Trigonal CsScGeBr6 from first principles

The starting structure is a calculated one from the Alexandria database (agm005092292).

The geometry is from r2SCAN (VASP, 500 eV cutoff) under symmetry constraints. Single-point runs followed with the hybrid HSE06 (VASP). Values from PBEsol (VASP) follow a separate relaxation.

Computing times, on virtual CPUs of a shared Intel Xeon server
Method | k-points | One run
r2SCAN (VASP) | 4×4×3 | not given
r2SCAN (GPAW) | 4×4×3 | 12 min on 8 CPUs
PBEsol (VASP) | 4×4×3 | not given
HSE06 (VASP) | 2×2×2 | not given
One run is the wall time to compute the 9-atom cell from scratch, at fixed geometry with those k-points, plus any analysis of its bands, orbitals and charges, which differs between methods.

The formation energy's elemental references include the Br2 molecule.

The crystal is trigonal (P312). Its primitive cell in POSCAR format:
CsScGeBr6
1.0
7.0745 0 0
-3.5372 6.1267 0
0 0 8.1757
Sc Ge Br Cs
1 1 6 1
Direct
0.3333 0.6667 0.5
0.6667 0.3333 0.5
0.0146 0.3741 0.6892
0.6259 0.6405 0.6892
0.3595 0.9854 0.6892
0.6259 0.9854 0.3108
0.3595 0.3741 0.3108
0.0146 0.6405 0.3108
0 0 0

Cs has 6 Br at 3.63 Å; Sc has 6 Br at 2.66 Å; Ge has 6 Br at 2.80 Å.

Property | Method and value
Band gap (eV) | r2SCAN gives 3.05, HSE06 gives 3.89, PBEsol gives 2.72
Formation energy (eV/atom) | r2SCAN gives −1.663, PBEsol gives −1.530
Volume per atom (Å³) | r2SCAN gives 39.37, PBEsol gives 37.97
Bulk modulus (GPa) | PBEsol gives 14
Long-wavelength refractive index | PBEsol gives 1.92
Shear modulus (GPa) | PBEsol gives 5

In r2SCAN the gap is nearly direct; the valence edge is mainly Br p and Ge s; the conduction edge is mainly Sc d.

At 0 K, PBEsol finds a vibration that is very soft or unstable, though PBEsol in the program GPAW finds no imaginary vibration at the zone centre.